Relaxed structures: RbNa2Bi

The crystal structure of RbNa2Bi was changed from Fm-3m to Cmcm or Pmmn. The composition was held, and the atoms and the lattice relaxed within each structure's symmetry.

RbNa2Bi (Fm-3m), relaxed in PBEsol (GPAW):
{"group": "Fm-3m", "cell": {"a": 7.967}, "sites": [["Bi", "4b", 0, 0, 0.5], ["Na", "8c", 0.25, 0.25, 0.25], ["Rb", "4a", 0, 0, 0]]}

RbNa2Bi (Fm-3m), relaxed in r2SCAN (GPAW):
{"group": "Fm-3m", "cell": {"a": 8.009}, "sites": [["Bi", "4b", 0, 0, 0.5], ["Na", "8c", 0.25, 0.25, 0.25], ["Rb", "4a", 0, 0, 0]]}

RbNa2Bi (Fm-3m), relaxed in WC (SIESTA):
{"group": "Fm-3m", "cell": {"a": 8.012}, "sites": [["Bi", "4b", 0, 0, 0.5], ["Na", "8c", 0.25, 0.25, 0.25], ["Rb", "4a", 0, 0, 0]]}

RbNa2Bi (Pmmn), relaxed in PBEsol (GPAW):
{"group": "Pmmn", "origin": 2, "cell": {"a": 5.462, "b": 7.226, "c": 7.608}, "sites": [["Bi", "2b", 0.25, 0.75, 0.7194], ["Na", "4e", 0.25, 0.0253, 0.3859], ["Rb", "2a", 0.25, 0.25, 0.9207]]}

RbNa2Bi (Pmmn), relaxed in r2SCAN (GPAW):
{"group": "Pmmn", "origin": 2, "cell": {"a": 5.493, "b": 7.335, "c": 7.64}, "sites": [["Bi", "2b", 0.25, 0.75, 0.7144], ["Na", "4e", 0.25, 0.0292, 0.3878], ["Rb", "2a", 0.25, 0.25, 0.92]]}

RbNa2Bi (Pmmn), relaxed in WC (SIESTA):
{"group": "Pmmn", "origin": 2, "cell": {"a": 5.5, "b": 7.328, "c": 7.465}, "sites": [["Bi", "2b", 0.25, 0.75, 0.7213], ["Na", "4e", 0.25, 0.0256, 0.3826], ["Rb", "2a", 0.25, 0.25, 0.914]]}
